Relaxed structures: Co3NiSi8

Biaxial strain was applied to Co3NiSi8 in the (001) plane. Positive strain is tensile. The atoms and the rest of the lattice relaxed, so that the only stress is the imposed one.

Co3NiSi8 (I4/mmm), relaxed in PBE (GPAW):
{"group": "I4/mmm", "cell": {"a": 5.387, "c": 10.732}, "sites": [["Co", "2b", 0, 0, 0.5], ["Co", "4d", 0, 0.5, 0.25], ["Ni", "2a", 0, 0, 0], ["Si", "16m", 0.2479, 0.2479, 0.3739]]}

Co3NiSi8 (I4/mmm), relaxed in SCAN (VASP):
{"group": "I4/mmm", "cell": {"a": 5.319, "c": 10.58}, "sites": [["Co", "2b", 0, 0, 0.5], ["Co", "4d", 0, 0.5, 0.25], ["Ni", "2a", 0, 0, 0], ["Si", "16m", 0.2479, 0.2479, 0.3739]]}

Co3NiSi8 (I4/mmm), -2% biaxial strain in the (001) plane, relaxed in PBE (GPAW):
{"group": "I4/mmm", "cell": {"a": 5.279, "c": 11.015}, "sites": [["Co", "2b", 0, 0, 0.5], ["Co", "4d", 0, 0.5, 0.25], ["Ni", "2a", 0, 0, 0], ["Si", "16m", 0.2483, 0.2483, 0.3738]]}

Co3NiSi8 (I4/mmm), -1% biaxial strain in the (001) plane, relaxed in PBE (GPAW):
{"group": "I4/mmm", "cell": {"a": 5.333, "c": 10.867}, "sites": [["Co", "2b", 0, 0, 0.5], ["Co", "4d", 0, 0.5, 0.25], ["Ni", "2a", 0, 0, 0], ["Si", "16m", 0.2481, 0.2481, 0.3739]]}

Co3NiSi8 (I4/mmm), +1% biaxial strain in the (001) plane, relaxed in PBE (GPAW):
{"group": "I4/mmm", "cell": {"a": 5.441, "c": 10.609}, "sites": [["Co", "2b", 0, 0, 0.5], ["Co", "4d", 0, 0.5, 0.25], ["Ni", "2a", 0, 0, 0], ["Si", "16m", 0.2477, 0.2477, 0.374]]}

Co3NiSi8 (I4/mmm), +2% biaxial strain in the (001) plane, relaxed in PBE (GPAW):
{"group": "I4/mmm", "cell": {"a": 5.495, "c": 10.495}, "sites": [["Co", "2b", 0, 0, 0.5], ["Co", "4d", 0, 0.5, 0.25], ["Ni", "2a", 0, 0, 0], ["Si", "16m", 0.2475, 0.2475, 0.3741]]}

Co3NiSi8 (I4/mmm), +2% biaxial strain in the (001) plane, relaxed in SCAN (VASP):
{"group": "I4/mmm", "cell": {"a": 5.426, "c": 10.344}, "sites": [["Co", "2b", 0, 0, 0.5], ["Co", "4d", 0, 0.5, 0.25], ["Ni", "2a", 0, 0, 0], ["Si", "16m", 0.2475, 0.2475, 0.3741]]}

Co3NiSi8 (I4/mmm), +2% biaxial strain in the (001) plane, other dimensions held, relaxed in PBE (GPAW):
{"group": "I4/mmm", "cell": {"a": 5.495, "c": 10.732}, "sites": [["Co", "2b", 0, 0, 0.5], ["Co", "4d", 0, 0.5, 0.25], ["Ni", "2a", 0, 0, 0], ["Si", "16m", 0.2476, 0.2476, 0.3739]]}
